Relaxed structures: Li2NiIn

In Li2NiIn, one Li atom in 16 (next to 4 Li and 4 Ni) was replaced by Zn, Ag or Au. All runs used one cell of 32 atoms, in which the atoms and the lattice relaxed.

Zn substituting for Li (next to 4 Li and 4 Ni) in Li2NiIn (F-43m), 1 in 16, relaxed in r2SCAN (VASP):
{"group": "F-43m", "cell": {"a": 12.3}, "sites": [["In", "4c", 0.25, 0.25, 0.25], ["In", "4d", 0.25, 0.25, 0.75], ["In", "24f", 0, 0, 0.2524], ["Li", "4b", 0, 0, 0.5], ["Li", "16e", 0.1245, 0.1245, 0.8755], ["Li", "16e", 0.1252, 0.1252, 0.3748], ["Li", "24g", 0.0029, 0.25, 0.25], ["Ni", "16e", 0.1205, 0.1205, 0.1205], ["Ni", "16e", 0.1255, 0.1255, 0.6255], ["Zn", "4a", 0, 0, 0]]}

Zn substituting for Li (next to 4 Li and 4 Ni) in Li2NiIn (F-43m), 1 in 16, relaxed in PBEsol (VASP):
{"group": "F-43m", "cell": {"a": 12.231}, "sites": [["In", "4c", 0.25, 0.25, 0.25], ["In", "4d", 0.25, 0.25, 0.75], ["In", "24f", 0, 0, 0.2525], ["Li", "4b", 0, 0, 0.5], ["Li", "16e", 0.1241, 0.1241, 0.8759], ["Li", "16e", 0.1258, 0.1258, 0.3742], ["Li", "24g", 0.0016, 0.25, 0.25], ["Ni", "16e", 0.1208, 0.1208, 0.1208], ["Ni", "16e", 0.1254, 0.1254, 0.6254], ["Zn", "4a", 0, 0, 0]]}

Ag substituting for Li (next to 4 Li and 4 Ni) in Li2NiIn (F-43m), 1 in 16, relaxed in r2SCAN (VASP):
{"group": "F-43m", "cell": {"a": 12.328}, "sites": [["Ag", "4a", 0, 0, 0], ["In", "4c", 0.25, 0.25, 0.25], ["In", "4d", 0.25, 0.25, 0.75], ["In", "24f", 0, 0, 0.2523], ["Li", "4b", 0, 0, 0.5], ["Li", "16e", 0.1252, 0.1252, 0.8748], ["Li", "16e", 0.1259, 0.1259, 0.3741], ["Li", "24g", 0.0016, 0.25, 0.25], ["Ni", "16e", 0.1246, 0.1246, 0.1246], ["Ni", "16e", 0.1256, 0.1256, 0.6256]]}

Ag substituting for Li (next to 4 Li and 4 Ni) in Li2NiIn (F-43m), 1 in 16, relaxed in PBEsol (VASP):
{"group": "F-43m", "cell": {"a": 12.258}, "sites": [["Ag", "4a", 0, 0, 0], ["In", "4c", 0.25, 0.25, 0.25], ["In", "4d", 0.25, 0.25, 0.75], ["In", "24f", 0, 0, 0.2519], ["Li", "4b", 0, 0, 0.5], ["Li", "16e", 0.1252, 0.1252, 0.8748], ["Li", "16e", 0.126, 0.126, 0.374], ["Li", "24g", 0.0011, 0.25, 0.25], ["Ni", "16e", 0.1247, 0.1247, 0.1247], ["Ni", "16e", 0.1255, 0.1255, 0.6255]]}

Au substituting for Li (next to 4 Li and 4 Ni) in Li2NiIn (F-43m), 1 in 16, relaxed in r2SCAN (VASP):
{"group": "F-43m", "cell": {"a": 12.317}, "sites": [["Au", "4a", 0, 0, 0], ["In", "4c", 0.25, 0.25, 0.25], ["In", "4d", 0.25, 0.25, 0.75], ["In", "24f", 0, 0, 0.2535], ["Li", "4b", 0, 0, 0.5], ["Li", "16e", 0.1247, 0.1247, 0.8753], ["Li", "16e", 0.1267, 0.1267, 0.3733], ["Li", "24g", 0.0028, 0.25, 0.25], ["Ni", "16e", 0.1235, 0.1235, 0.1235], ["Ni", "16e", 0.126, 0.126, 0.626]]}

Au substituting for Li (next to 4 Li and 4 Ni) in Li2NiIn (F-43m), 1 in 16, relaxed in PBEsol (VASP):
{"group": "F-43m", "cell": {"a": 12.247}, "sites": [["Au", "4a", 0, 0, 0], ["In", "4c", 0.25, 0.25, 0.25], ["In", "4d", 0.25, 0.25, 0.75], ["In", "24f", 0, 0, 0.2528], ["Li", "4b", 0, 0, 0.5], ["Li", "16e", 0.1248, 0.1248, 0.8752], ["Li", "16e", 0.1265, 0.1265, 0.3735], ["Li", "24g", 0.0017, 0.25, 0.25], ["Ni", "16e", 0.1238, 0.1238, 0.1238], ["Ni", "16e", 0.1258, 0.1258, 0.6258]]}
